Relaxed structures: Rh4SbAs

In Rh4SbAs, every Sb atom was replaced by Si, P, Sn or Pb. Each began in the structure of Rh4SbAs, and the atoms and the lattice relaxed within its symmetry.

Rh4PAs (R-3m), relaxed in PBEsol (Quantum ESPRESSO):
{"group": "R-3m", "cell": {"a": 3.945, "c": 19.353}, "sites": [["As", "3b", 0, 0, 0.5], ["P", "3a", 0, 0, 0], ["Rh", "6c", 0, 0, 0.1216], ["Rh", "6c", 0, 0, 0.3721]]}
